Relaxed structures from a DFT study of interstitial Li in Si2ON2 (Cmc21)

They can include metastable forms and reference structures, such as a clean host or a free molecule. Learned potentials proposed many of the starting structures, and made any amorphous part.

A periodic cell (LiN32O16Si32, charge +1), relaxed in r2SCAN:
81
Lattice="8.8846 -5.5009 0 -8.8846 -5.5009 0 0 -5.5009 -9.712" pbc="T T T"
Li 0.014 -12.991 -9.651
O 0.013 -15.2 -9.533
O -4.46 -12.58 -9.453
O 4.481 -12.575 -9.462
O 0.01 -9.875 -9.473
N -2.49 -14.437 -8.965
N 2.517 -14.44 -8.964
N -6.98 -11.692 -8.969
N -1.878 -11.738 -9.001
N 1.894 -11.741 -8.996
N 7.002 -11.689 -8.971
N -2.487 -8.946 -8.964
N 2.506 -8.95 -8.964
Si 1.592 -11.851 -7.285
Si -1.574 -11.847 -7.288
Si -5.993 -9.097 -7.284
Si -2.852 -9.085 -7.288
Si 2.873 -9.088 -7.288
Si 6.015 -9.093 -7.286
Si -1.555 -6.333 -7.282
Si 1.575 -6.337 -7.282
O 0.008 -12.224 -7.124
O 4.444 -9.425 -7.052
O -4.422 -9.425 -7.048
O 0.01 -6.661 -7.019
N -2.509 -13.076 -6.541
N 2.526 -13.08 -6.539
N -6.929 -10.328 -6.532
N -1.918 -10.333 -6.549
N 1.942 -10.337 -6.548
N 6.951 -10.324 -6.533
N -2.487 -7.574 -6.54
N 2.504 -7.579 -6.538
Si -1.562 -10.188 -4.866
Si 1.582 -10.191 -4.866
Si -5.987 -7.433 -4.86
Si -2.847 -7.431 -4.862
Si 2.864 -7.433 -4.861
Si 6.005 -7.431 -4.862
Si -1.558 -4.674 -4.859
Si 1.577 -4.677 -4.858
O 0.011 -9.871 -4.619
O -4.416 -7.099 -4.607
O 4.434 -7.1 -4.607
O 0.01 -4.333 -4.612
N -1.942 -11.697 -4.116
N 1.96 -11.7 -4.114
N -6.363 -8.947 -4.112
N -2.484 -8.945 -4.113
N 2.503 -8.948 -4.112
N 6.383 -8.944 -4.112
N -1.897 -6.201 -4.104
N 1.914 -6.204 -4.103
Si -2.863 -9.099 -2.445
Si 2.881 -9.101 -2.445
Si -7.302 -6.347 -2.444
Si -1.57 -6.337 -2.428
Si 1.584 -6.341 -2.426
Si 7.324 -6.343 -2.446
Si -2.865 -3.585 -2.439
Si 2.884 -3.588 -2.439
O 0.01 -12.163 -2.193
O -4.431 -9.419 -2.179
O 4.451 -9.412 -2.183
O 0.006 -6.684 -2.046
N -1.933 -10.333 -1.686
N 1.958 -10.338 -1.685
N -6.38 -7.584 -1.679
N -2.491 -7.588 -1.676
N 2.498 -7.593 -1.67
N 6.403 -7.581 -1.681
N -1.938 -4.827 -1.683
N 1.957 -4.832 -1.684
Si -2.908 -7.436 -0.013
Si 2.926 -7.438 -0.01
Si -7.292 -4.678 -0.019
Si -1.565 -4.674 -0.016
Si 1.584 -4.678 -0.015
Si 7.318 -4.676 -0.019
Si -2.829 -1.926 -0.009
Si 2.852 -1.929 -0.006

A periodic cell (LiN32O16Si32, charge -1), relaxed in r2SCAN:
81
Lattice="8.8846 -5.5009 0 -8.8846 -5.5009 0 0 -5.5009 -9.712" pbc="T T T"
Si -2.838 -12.897 -9.706
Si 2.812 -12.897 -9.71
O -4.435 -12.638 -9.49
O 4.409 -12.636 -9.491
O -0.015 -9.811 -9.537
O -0.011 -15.39 -9.369
N -2.471 -14.434 -8.964
N 2.447 -14.435 -8.968
N -6.928 -11.705 -8.986
N -1.94 -11.679 -8.953
N 1.911 -11.679 -8.961
N 6.902 -11.704 -8.982
N -2.522 -8.954 -8.98
N 2.493 -8.953 -8.984
Li 0.007 -14.471 -7.537
Si -6.031 -9.053 -7.301
Si -2.865 -9.135 -7.303
Si 2.837 -9.134 -7.306
Si 6.006 -9.054 -7.297
Si -1.596 -6.368 -7.315
Si 1.568 -6.366 -7.32
Si -1.199 -11.882 -7.231
Si 1.171 -11.883 -7.235
O -0.013 -6.68 -7.103
O -4.468 -9.397 -7.046
O 4.439 -9.395 -7.05
N 2.346 -13.097 -6.555
N -7.022 -10.309 -6.587
N -1.9 -10.333 -6.572
N 1.869 -10.331 -6.577
N 6.987 -10.314 -6.581
N -2.515 -7.592 -6.562
N 2.492 -7.587 -6.567
N -2.371 -13.098 -6.549
O -0.012 -11.905 -5.914
Si -1.525 -10.203 -4.897
Si 1.491 -10.205 -4.903
Si -2.905 -7.464 -4.893
Si 2.877 -7.465 -4.896
Si -6.082 -7.422 -4.906
Si 6.055 -7.423 -4.901
Si -1.598 -4.698 -4.873
Si 1.569 -4.696 -4.876
O -4.486 -7.147 -4.714
O 4.458 -7.15 -4.709
O -0.014 -4.404 -4.641
O -0.016 -9.721 -4.482
N -2.009 -11.662 -4.082
N 1.981 -11.662 -4.086
N -2.514 -8.957 -4.134
N 2.482 -8.958 -4.139
N -6.419 -8.942 -4.126
N 6.395 -8.942 -4.122
N -2.004 -6.198 -4.131
N 1.975 -6.199 -4.136
Si -2.872 -9.087 -2.461
Si 2.843 -9.085 -2.467
Si -1.599 -6.34 -2.456
Si 1.569 -6.338 -2.461
Si -2.886 -3.589 -2.452
Si 2.858 -3.589 -2.455
Si -7.319 -6.337 -2.449
Si 7.292 -6.338 -2.445
O -0.014 -6.648 -2.265
O -0.013 -12.163 -2.205
O -4.45 -9.413 -2.216
O 4.42 -9.411 -2.219
N -1.942 -10.323 -1.679
N 1.913 -10.321 -1.685
N -6.395 -7.581 -1.693
N -2.498 -7.586 -1.687
N 2.473 -7.582 -1.692
N 6.37 -7.583 -1.688
N -1.969 -4.833 -1.7
N 1.937 -4.831 -1.704
Si -7.303 -4.7 -0.019
Si -1.586 -4.705 -0.011
Si 1.556 -4.704 -0.014
Si 7.278 -4.699 -0.014
Si -2.906 -1.956 -0.019
Si 2.881 -1.957 -0.023

A periodic cell (LiN32O16Si32, charge -3), relaxed in r2SCAN:
81
Lattice="8.8846 -5.5009 0 -8.8846 -5.5009 0 0 -5.5009 -9.712" pbc="T T T"
Si 7.274 -10.217 -9.711
O 4.384 -12.652 -9.502
O -4.409 -12.647 -9.506
O -0.014 -15.444 -9.353
N -2.462 -14.442 -8.961
N 2.433 -14.441 -8.962
N -6.904 -11.719 -8.969
N -1.863 -11.7 -9.046
N 1.839 -11.698 -9.048
N 6.877 -11.72 -8.969
N -2.52 -8.974 -8.967
N 2.498 -8.974 -8.969
Li -0.012 -14.387 -7.475
Si -1.091 -11.753 -7.394
Si 1.067 -11.748 -7.398
Si -2.879 -9.152 -7.279
Si 2.853 -9.151 -7.28
Si -6.064 -9.006 -7.278
Si 6.036 -9.007 -7.276
Si -1.603 -6.369 -7.304
Si 1.577 -6.369 -7.305
O -4.495 -9.371 -7.077
O 4.467 -9.374 -7.075
O -0.013 -6.68 -7.115
N -1.98 -10.357 -6.552
N 1.951 -10.355 -6.553
N -7.027 -10.307 -6.58
N 7 -10.308 -6.578
N -2.518 -7.594 -6.56
N 2.491 -7.594 -6.561
N -2.378 -13.058 -6.535
N 2.348 -13.057 -6.537
O -0.016 -11.469 -5.51
Si -1.349 -10.341 -4.945
Si 1.319 -10.34 -4.946
Si -2.875 -7.521 -4.878
Si 2.847 -7.521 -4.878
Si -6.056 -7.41 -4.911
Si 6.027 -7.412 -4.909
Si -1.6 -4.696 -4.868
Si 1.573 -4.696 -4.869
O -4.452 -7.163 -4.68
O 4.423 -7.165 -4.676
O -0.013 -4.384 -4.629
O -0.015 -9.518 -4.317
N -2.494 -9.015 -4.161
N 2.464 -9.015 -4.162
N -6.394 -8.953 -4.126
N 6.368 -8.954 -4.123
N -1.977 -6.216 -4.145
N 1.95 -6.215 -4.146
N -2.07 -11.682 -4.027
N 2.039 -11.682 -4.029
Si -2.831 -9.121 -2.507
Si 2.803 -9.122 -2.508
Si -1.603 -6.346 -2.465
Si 1.577 -6.345 -2.466
Si -2.921 -3.606 -2.46
Si 2.894 -3.604 -2.462
Si -7.311 -6.365 -2.43
Si 7.281 -6.365 -2.429
O -0.015 -12.19 -2.199
O -4.415 -9.41 -2.214
O 4.387 -9.413 -2.215
O -0.013 -6.593 -2.24
N -1.938 -10.349 -1.659
N 1.908 -10.348 -1.66
N -6.39 -7.613 -1.669
N -2.47 -7.62 -1.71
N 2.445 -7.619 -1.71
N 6.361 -7.614 -1.668
N -2.039 -4.861 -1.714
N 2.012 -4.86 -1.717
O -0.012 -4.153 -0.139
Si -2.81 -7.425 -0.023
Si 2.784 -7.426 -0.024
Si -7.303 -4.716 0
Si -1.552 -4.684 -0.042
Si 1.528 -4.683 -0.045
Si -2.923 -1.982 -0.004
Si 2.897 -1.98 -0.006

A periodic cell (LiN32O16Si32, charge -2, atomic moments summing to 0.3 μB), relaxed in r2SCAN:
81
Lattice="8.8846 -5.5009 0 -8.8846 -5.5009 0 0 -5.5009 -9.712" pbc="T T T"
O -0.012 -9.736 -9.662
O -4.423 -12.632 -9.505
O 4.396 -12.637 -9.501
O -0.014 -15.425 -9.361
N -2.483 -14.44 -8.973
N 2.454 -14.441 -8.972
N -6.917 -11.711 -8.98
N -1.898 -11.692 -8.987
N 1.872 -11.692 -8.985
N 6.888 -11.71 -8.981
N -2.528 -8.96 -8.977
N 2.503 -8.961 -8.976
Li -0.017 -14.55 -7.448
Si -1.111 -11.853 -7.269
Si 1.085 -11.854 -7.269
Si -2.874 -9.142 -7.294
Si 2.847 -9.143 -7.293
Si -6.049 -9.021 -7.294
Si 6.022 -9.018 -7.295
Si -1.601 -6.363 -7.317
Si 1.572 -6.365 -7.315
O -4.484 -9.386 -7.054
O 4.457 -9.383 -7.051
O -0.015 -6.677 -7.108
N -2.385 -13.061 -6.551
N -7.034 -10.299 -6.587
N -1.927 -10.33 -6.565
N 1.902 -10.334 -6.564
N 7.009 -10.296 -6.59
N -2.528 -7.581 -6.567
N 2.497 -7.584 -6.565
N 2.359 -13.063 -6.55
O -0.014 -11.814 -5.772
Si -1.472 -10.25 -4.922
Si 1.447 -10.251 -4.92
Si -2.89 -7.484 -4.888
Si 2.862 -7.484 -4.888
Si -6.069 -7.416 -4.911
Si 6.042 -7.414 -4.912
Si -1.597 -4.69 -4.875
Si 1.57 -4.691 -4.874
O -4.468 -7.165 -4.678
O 4.441 -7.164 -4.681
O -0.013 -4.392 -4.635
O -0.012 -9.677 -4.423
N -2.036 -11.665 -4.066
N 2.008 -11.667 -4.066
N -2.487 -8.975 -4.146
N 2.462 -8.975 -4.144
N -6.412 -8.943 -4.125
N 6.385 -8.942 -4.127
N -1.992 -6.199 -4.143
N 1.965 -6.201 -4.141
Si -2.849 -9.096 -2.482
Si 2.822 -9.098 -2.479
Si -1.601 -6.335 -2.463
Si 1.574 -6.336 -2.461
Si -2.901 -3.592 -2.458
Si 2.874 -3.592 -2.457
Si -7.317 -6.346 -2.444
Si 7.288 -6.345 -2.444
O -0.014 -6.616 -2.261
O -0.015 -12.176 -2.216
O -4.432 -9.407 -2.229
O 4.404 -9.41 -2.229
N -1.936 -10.33 -1.675
N 1.908 -10.332 -1.673
N -6.395 -7.591 -1.684
N -2.486 -7.594 -1.702
N 2.459 -7.596 -1.701
N 6.365 -7.59 -1.686
N -2 -4.841 -1.706
N 1.975 -4.842 -1.704
Si -2.821 -7.401 -0.006
Si 2.793 -7.403 -0.005
Si -7.303 -4.703 -0.008
Si -1.575 -4.7 -0.018
Si 1.549 -4.701 -0.017
Si 7.274 -4.703 -0.01
Si -2.918 -1.966 -0.018
Si 2.89 -1.966 -0.017

A periodic cell (LiN32O16Si32, atomic moments summing to 0.4 μB), relaxed in r2SCAN:
81
Lattice="8.8846 -5.5009 0 -8.8846 -5.5009 0 0 -5.5009 -9.712" pbc="T T T"
Si -2.877 -12.913 -9.711
Si -1.596 -10.156 -9.702
Si 7.321 -10.176 -9.702
O -4.457 -12.636 -9.474
O 4.428 -12.549 -9.511
O -0.014 -9.856 -9.5
O 0.023 -15.338 -9.356
N 2.623 -14.494 -9.075
N -6.962 -11.715 -8.98
N 1.912 -11.729 -9.021
N 6.924 -11.678 -8.954
N 2.481 -8.97 -8.982
N -2.47 -14.418 -8.939
N -1.977 -11.664 -8.939
N -2.515 -8.91 -8.943
Li 0.017 -14.387 -7.415
Si 1.532 -12.038 -7.344
Si -1.649 -11.809 -7.258
Si 2.8 -9.161 -7.304
Si -2.943 -9.063 -7.276
Si 5.944 -9.082 -7.286
Si -6.08 -8.999 -7.337
Si -1.597 -6.334 -7.28
Si 1.557 -6.348 -7.305
O 4.394 -9.477 -7.056
O -4.504 -9.429 -7.069
O -0.099 -12.247 -6.958
O -0.024 -6.663 -7.048
N 1.856 -10.414 -6.6
N -7.018 -10.287 -6.587
N 6.994 -10.266 -6.557
N 2.466 -7.614 -6.562
N -2.593 -13.065 -6.532
N 2.697 -12.996 -6.483
N -1.998 -10.296 -6.521
N -2.556 -7.541 -6.512
Si -1.597 -10.185 -4.854
Si 1.544 -10.247 -4.92
Si 2.815 -7.465 -4.885
Si 1.589 -4.663 -4.88
Si -1.556 -4.648 -4.851
Si -5.925 -7.415 -4.811
Si -2.846 -7.411 -4.818
Si 5.954 -7.427 -4.847
O 0.016 -4.267 -4.656
O -0.018 -9.92 -4.611
O 4.381 -7.133 -4.595
O -4.381 -7.078 -4.417
N 2.451 -8.983 -4.155
N 1.895 -6.199 -4.151
N -2.013 -11.682 -4.096
N 1.947 -11.72 -4.108
N -6.332 -8.96 -4.12
N -2.467 -8.923 -4.082
N 6.373 -8.934 -4.105
N -1.887 -6.166 -4.108
Si 2.832 -9.114 -2.48
Si 1.567 -6.335 -2.465
Si -2.852 -9.076 -2.415
Si -7.337 -6.362 -2.449
Si -1.567 -6.314 -2.419
Si 7.291 -6.343 -2.435
Si -2.904 -3.588 -2.432
Si 2.888 -3.597 -2.438
O -0.026 -12.204 -2.217
O -4.421 -9.411 -2.162
O 4.408 -9.44 -2.236
O -0.001 -6.642 -2.168
N -1.909 -10.318 -1.663
N 1.883 -10.337 -1.708
N -6.396 -7.589 -1.687
N -2.482 -7.565 -1.664
N 2.497 -7.587 -1.746
N 6.358 -7.576 -1.679
N -1.975 -4.816 -1.664
N 1.947 -4.833 -1.708
Si 2.87 -7.439 -0.072
Si -7.278 -4.695 -0.026
Si 1.557 -4.709 -0.029
Si 2.853 -1.959 -0.012
Si -2.893 -1.913 -0.007

A periodic cell (LiN32O16Si32, charge +1), relaxed in r2SCAN:
81
Lattice="8.8846 -5.5009 0 -8.8846 -5.5009 0 0 -5.5009 -9.712" pbc="T T T"
Si -2.864 -12.895 -9.701
Si 2.871 -12.892 -9.705
Si 1.531 -10.156 -9.696
Si 7.367 -10.152 -9.696
Si -7.276 -10.141 -9.694
Si -1.596 -10.145 -9.695
Si -2.855 -7.395 -9.706
Si 2.869 -7.394 -9.698
O 4.452 -12.408 -9.52
O 0.035 -15.287 -9.436
O -4.44 -12.606 -9.445
O -0.024 -9.796 -9.435
N -2.56 -14.461 -8.973
N 2.552 -8.953 -8.969
N 2.559 -14.406 -8.943
N -6.932 -11.66 -8.938
N -1.945 -11.665 -8.94
N 1.94 -11.659 -8.939
N 6.957 -11.658 -8.941
N -2.544 -8.907 -8.944
Si -1.576 -11.807 -7.263
Si 1.564 -11.814 -7.26
Si -6 -9.051 -7.255
Si -2.87 -9.053 -7.255
Si 2.861 -9.066 -7.259
Si 6.02 -9.067 -7.258
Si -1.555 -6.309 -7.26
Si 1.586 -6.301 -7.263
O 4.441 -9.437 -7.066
O -0.007 -12.153 -7.029
O -4.435 -9.376 -6.986
O 0.016 -6.638 -7.027
N -2.513 -13.051 -6.524
N 2.503 -13.042 -6.507
N -6.93 -10.293 -6.513
N -1.938 -10.295 -6.515
N 1.921 -10.294 -6.514
N 6.964 -10.292 -6.516
N 2.516 -7.55 -6.521
N -2.489 -7.543 -6.51
Si -1.582 -10.15 -4.837
Si 1.556 -10.149 -4.835
Si -6.004 -7.39 -4.834
Si -2.867 -7.39 -4.836
Si 2.875 -7.406 -4.84
Si 6.017 -7.406 -4.842
Si -1.547 -4.646 -4.838
Si 1.592 -4.647 -4.837
O -0.014 -9.816 -4.577
O 4.446 -7.088 -4.584
O -4.435 -7.047 -4.588
O 0.023 -4.311 -4.587
N -1.946 -11.662 -4.088
N 1.936 -11.662 -4.085
N -6.342 -8.917 -4.08
N -2.531 -8.917 -4.081
N 2.492 -8.913 -4.09
N 6.401 -8.913 -4.091
N -1.922 -6.161 -4.088
N 1.953 -6.161 -4.087
Si -2.858 -9.052 -2.407
Si 2.876 -9.06 -2.421
Si -7.311 -6.3 -2.412
Si -1.562 -6.301 -2.415
Si 1.576 -6.314 -2.419
Si 7.318 -6.314 -2.42
Si -2.865 -3.561 -2.422
Si 2.866 -3.551 -2.404
O 0.003 -12.121 -2.151
O 4.448 -9.378 -2.176
O 0.006 -6.626 -2.15
O -4.437 -9.402 -2.03
N 1.958 -10.297 -1.654
N 2.502 -7.55 -1.66
N 6.396 -7.553 -1.661
N -6.386 -7.545 -1.656
N -2.491 -7.544 -1.659
N -1.946 -4.798 -1.655
N -1.954 -10.308 -1.643
N 1.958 -4.806 -1.646
Li 4.505 -4.7 -0.058

A periodic cell (LiN32O16Si32, charge +1), relaxed in r2SCAN:
81
Lattice="8.8846 -5.5009 0 -8.8846 -5.5009 0 0 -5.5009 -9.712" pbc="T T T"
Si -7.308 -10.188 -9.71
Si 7.311 -10.188 -9.71
O -4.444 -12.615 -9.46
O 4.447 -12.617 -9.461
O 0.001 -9.875 -9.475
O 0.001 -15.331 -9.346
N -2.501 -14.444 -8.957
N 2.503 -14.444 -8.957
N -6.942 -11.7 -8.965
N -1.948 -11.697 -8.966
N 1.951 -11.696 -8.966
N 6.946 -11.7 -8.966
N -2.486 -8.947 -8.96
N 2.489 -8.946 -8.961
Si -1.578 -11.854 -7.3
Si 1.582 -11.854 -7.3
Si -5.961 -9.092 -7.297
Si -2.836 -9.102 -7.288
Si 2.838 -9.102 -7.289
Si 5.964 -9.094 -7.296
Si -1.573 -6.35 -7.297
Si 1.576 -6.349 -7.296
Li 0.008 -14.52 -7.097
O 0.001 -12.332 -7.098
O 4.411 -9.451 -7.028
O -4.409 -9.449 -7.028
O 0.001 -6.642 -7.034
N -6.984 -10.293 -6.567
N 6.985 -10.294 -6.566
N -2.502 -13.095 -6.533
N 2.503 -13.094 -6.531
N -1.891 -10.342 -6.538
N 1.892 -10.34 -6.538
N -2.491 -7.583 -6.535
N 2.494 -7.582 -6.534
Si -5.999 -7.436 -4.852
Si -2.856 -7.444 -4.859
Si 2.859 -7.442 -4.858
Si 6.002 -7.437 -4.853
Si -1.586 -4.682 -4.856
Si 1.589 -4.681 -4.856
Si -1.565 -10.197 -4.85
Si 1.566 -10.197 -4.85
O 0.002 -4.294 -4.732
O 0.001 -9.88 -4.578
O -4.427 -7.108 -4.619
O 4.43 -7.108 -4.618
N -1.951 -11.705 -4.102
N 1.954 -11.704 -4.101
N -6.368 -8.953 -4.106
N -2.49 -8.952 -4.107
N 2.491 -8.951 -4.108
N 6.371 -8.953 -4.106
N -1.922 -6.196 -4.116
N 1.925 -6.194 -4.115
Si -2.855 -9.098 -2.431
Si 2.857 -9.097 -2.433
Si -7.314 -6.352 -2.429
Si 7.316 -6.353 -2.429
Si -1.57 -6.342 -2.432
Si 1.573 -6.342 -2.432
Si -2.887 -3.597 -2.429
Si 2.889 -3.597 -2.428
O 0.001 -12.194 -2.192
O -4.425 -9.432 -2.183
O 4.427 -9.431 -2.184
O 0.001 -6.661 -2.179
N -1.908 -10.329 -1.673
N 1.91 -10.328 -1.674
N -6.374 -7.585 -1.68
N -2.497 -7.583 -1.682
N 2.499 -7.583 -1.681
N 6.377 -7.586 -1.68
N -1.95 -4.833 -1.683
N 1.952 -4.833 -1.683
Si -2.876 -7.432 -0.013
Si 2.878 -7.432 -0.013
Si -1.571 -4.687 -0.013
Si 1.573 -4.686 -0.013
Si -2.868 -1.941 -0.007
Si 2.871 -1.94 -0.007

A periodic cell (LiN32O16Si32, charge -1), relaxed in r2SCAN:
81
Lattice="8.8846 -5.5009 0 -8.8846 -5.5009 0 0 -5.5009 -9.712" pbc="T T T"
Si -2.892 -12.909 -9.691
Si 2.888 -12.91 -9.688
Si -1.59 -10.145 -9.681
Si 1.585 -10.145 -9.68
O -4.468 -12.58 -9.476
O 4.464 -12.579 -9.471
O -0.002 -9.833 -9.465
O -0.001 -15.304 -9.442
N -2.488 -14.402 -8.927
N 2.484 -14.401 -8.924
N -6.954 -11.647 -8.912
N -1.98 -11.647 -8.938
N 1.975 -11.647 -8.937
N 6.95 -11.647 -8.913
N -2.496 -8.895 -8.936
N 2.492 -8.895 -8.936
Si -1.585 -11.783 -7.261
Si 1.58 -11.784 -7.26
Si -6.039 -9.041 -7.255
Si -2.887 -9.042 -7.264
Si 2.882 -9.043 -7.263
Si 6.035 -9.041 -7.257
Si -1.573 -6.305 -7.25
Si 1.57 -6.305 -7.25
O -0.002 -12.087 -7.069
O -4.462 -9.369 -7.021
O 4.457 -9.37 -7.023
O -0.002 -6.647 -6.982
N -2.474 -13.039 -6.5
N 2.468 -13.039 -6.497
N -6.961 -10.288 -6.493
N -1.963 -10.278 -6.507
N 1.959 -10.28 -6.506
N 6.958 -10.287 -6.496
N -2.527 -7.533 -6.498
N 2.522 -7.534 -6.497
Si -1.565 -10.132 -4.821
Si 1.56 -10.132 -4.82
Si -6.098 -7.361 -4.804
Si -2.936 -7.412 -4.824
Si 2.932 -7.415 -4.824
Si 6.093 -7.362 -4.806
Si -1.597 -4.674 -4.823
Si 1.596 -4.674 -4.821
O -0.003 -9.689 -4.659
O -4.505 -7.069 -4.588
O 4.5 -7.071 -4.59
O 0 -4.47 -4.487
N -1.85 -11.641 -4.082
N 1.844 -11.641 -4.079
N -6.419 -8.902 -4.073
N -2.545 -8.916 -4.074
N 2.539 -8.917 -4.072
N 6.42 -8.902 -4.076
N -2.013 -6.168 -4.071
N 2.011 -6.169 -4.07
O -0.007 -2.185 -2.8
Si -2.881 -9.111 -2.388
Si 2.881 -9.11 -2.386
Si -7.731 -6.397 -2.423
Si 7.727 -6.403 -2.426
Si -1.601 -6.341 -2.415
Si 1.597 -6.341 -2.415
Li -0.002 -3.929 -2.422
Si -2.836 -3.491 -2.397
Si 2.834 -3.492 -2.394
O -0.002 -6.621 -2.229
O -4.487 -9.326 -2.131
O 4.486 -9.331 -2.14
N -1.871 -4.773 -1.681
N 1.87 -4.775 -1.679
N -1.974 -10.332 -1.648
N 1.976 -10.329 -1.643
N -2.507 -7.56 -1.645
N 2.504 -7.559 -1.644
N -6.517 -7.524 -1.64
N 6.503 -7.523 -1.64
Si -7.317 -4.648 -0.01
Si 7.315 -4.649 -0.013
Si -2.833 -1.868 -0.009
Si 2.827 -1.868 -0.009

A periodic cell (LiN32O16Si32, charge -1), relaxed in r2SCAN:
81
Lattice="8.8846 -5.5009 0 -8.8846 -5.5009 0 0 -5.5009 -9.712" pbc="T T T"
O -4.402 -12.528 -9.576
O 0.032 -15.338 -9.515
O 4.479 -12.592 -9.507
O 0.04 -9.831 -9.521
N -2.478 -14.411 -8.989
N 2.532 -14.414 -9.003
N -6.899 -11.669 -8.999
N -1.902 -11.675 -9.004
N 1.975 -11.659 -9.005
N 6.987 -11.666 -9.008
N -2.462 -8.918 -9.008
N 2.551 -8.901 -8.985
Si -1.564 -11.853 -7.325
Si 1.616 -11.766 -7.328
Si -5.986 -9.06 -7.331
Si -2.828 -9.063 -7.336
Si 3.32 -9.094 -7.265
Si 5.649 -9.094 -7.275
Si 1.641 -6.352 -7.322
Si -1.539 -6.271 -7.33
O 0.036 -12.086 -7.062
O -4.407 -9.347 -7.085
O 0.041 -6.594 -7.066
N -2.535 -13.052 -6.587
N 2.511 -13.054 -6.578
N -6.88 -10.314 -6.583
N -1.935 -10.316 -6.587
N 2.093 -10.292 -6.591
N 6.868 -10.296 -6.598
N -2.436 -7.558 -6.581
N 2.615 -7.551 -6.585
O 4.48 -9.309 -5.897
Si 1.612 -10.13 -4.957
Si -1.545 -4.634 -4.96
Si -1.551 -10.174 -4.924
Si -5.995 -7.405 -4.916
Si -2.814 -7.407 -4.918
Si 2.947 -7.409 -4.915
Si 6.007 -7.419 -4.918
Si 1.62 -4.667 -4.921
O 0.031 -9.852 -4.72
O -4.404 -7.019 -4.678
O 0.038 -4.352 -4.723
O 4.478 -7.018 -4.506
Li 4.421 -10.281 -4.336
N -1.919 -11.67 -4.155
N -6.36 -8.905 -4.151
N -2.457 -8.912 -4.155
N 2.032 -11.623 -4.142
N 2.481 -8.896 -4.117
N 6.48 -8.899 -4.119
N 1.993 -6.163 -4.15
N -1.945 -6.132 -4.147
Si -2.826 -9.054 -2.473
Si 2.863 -9.035 -2.458
Si -7.269 -6.298 -2.473
Si -1.542 -6.301 -2.476
Si 1.617 -6.288 -2.479
Si 7.34 -6.296 -2.484
Si -2.795 -3.539 -2.465
Si 2.9 -3.549 -2.469
O 4.475 -9.423 -2.396
O 0.037 -12.124 -2.267
O -4.406 -9.369 -2.256
O 0.037 -6.617 -2.26
N -1.906 -10.294 -1.718
N 1.986 -10.296 -1.7
N -6.354 -7.539 -1.724
N -2.453 -7.545 -1.727
N 2.538 -7.534 -1.705
N 6.418 -7.54 -1.708
N -1.92 -4.799 -1.703
N 1.98 -4.788 -1.713
Si -2.833 -7.43 -0.034
Si 2.897 -7.393 -0.028
Si -7.284 -4.665 -0.025
Si -1.528 -4.668 -0.03
Si 1.636 -4.612 -0.013
Si 7.322 -4.621 -0.018
Si -2.826 -1.896 -0.032
Si 2.913 -1.924 -0.03

A periodic cell (LiN32O16Si32, charge -2, atomic moments summing to 0.3 μB), relaxed in r2SCAN:
81
Lattice="8.8846 -5.5009 0 -8.8846 -5.5009 0 0 -5.5009 -9.712" pbc="T T T"
O -4.434 -12.431 -9.661
O -0.041 -15.322 -9.502
O 4.452 -12.64 -9.472
O 0.037 -9.823 -9.497
N -2.588 -14.417 -8.996
N 2.464 -14.401 -8.983
N -6.957 -11.655 -8.988
N -1.901 -11.683 -8.984
N 6.927 -11.658 -8.969
N 1.989 -11.631 -8.978
N -2.461 -8.922 -8.974
N 2.56 -8.878 -9.022
Si 3.319 -8.975 -7.373
Si -1.548 -11.834 -7.297
Si 1.658 -11.722 -7.295
Si -6.019 -9.054 -7.321
Si -2.847 -9.07 -7.311
Si 5.568 -9.001 -7.292
Si 1.581 -6.326 -7.303
Si -1.617 -6.246 -7.289
O 0.068 -11.98 -7.057
O -4.437 -9.346 -7.1
O -0.024 -6.521 -7.055
N -2.47 -13.049 -6.586
N 2.501 -13.045 -6.557
N -6.91 -10.297 -6.566
N -1.961 -10.312 -6.563
N -2.468 -7.565 -6.551
N 2.516 -7.537 -6.564
N 2.219 -10.285 -6.515
N 6.727 -10.316 -6.515
Li 4.434 -10.76 -5.844
O 4.614 -8.887 -5.633
Si 5.81 -7.568 -4.964
Si -1.589 -10.233 -4.891
Si 1.611 -10.11 -4.915
Si -6.035 -7.409 -4.884
Si -2.817 -7.429 -4.878
Si 2.952 -7.423 -4.907
Si 1.578 -4.679 -4.902
Si -1.598 -4.628 -4.9
O 0.006 -9.876 -4.731
O -4.426 -7.014 -4.732
O 0 -4.348 -4.735
O 4.413 -6.817 -4.432
N -1.985 -11.723 -4.162
N 1.981 -11.635 -4.127
N -6.392 -8.91 -4.137
N -2.483 -8.935 -4.129
N 2.424 -8.865 -4.069
N -1.94 -6.164 -4.115
N 1.922 -6.174 -4.146
N 6.52 -8.887 -4.027
Si -2.856 -9.068 -2.45
Si -7.328 -6.285 -2.465
Si 1.589 -6.299 -2.476
Si 7.276 -6.326 -2.506
Si 2.859 -3.542 -2.456
Si 2.863 -9.038 -2.44
Si -1.561 -6.31 -2.443
Si -2.839 -3.555 -2.425
O -0.016 -12.109 -2.25
O 4.448 -9.373 -2.231
O -4.445 -9.332 -2.234
O 0.015 -6.617 -2.205
N -1.968 -10.324 -1.7
N 1.936 -10.287 -1.687
N -2.459 -7.565 -1.705
N 6.401 -7.553 -1.663
N -6.417 -7.533 -1.722
N 2.503 -7.53 -1.68
N -1.943 -4.816 -1.667
N 1.956 -4.791 -1.707
Si -2.873 -7.407 -0.022
Si 2.87 -7.393 -0.015
Si -1.536 -4.671 -0.007
Si -7.351 -4.648 -0.018
Si 1.628 -4.612 -0.015
Si 7.246 -4.63 -0.005
Si -2.849 -1.909 -0.005
Si 2.886 -1.873 -0.046
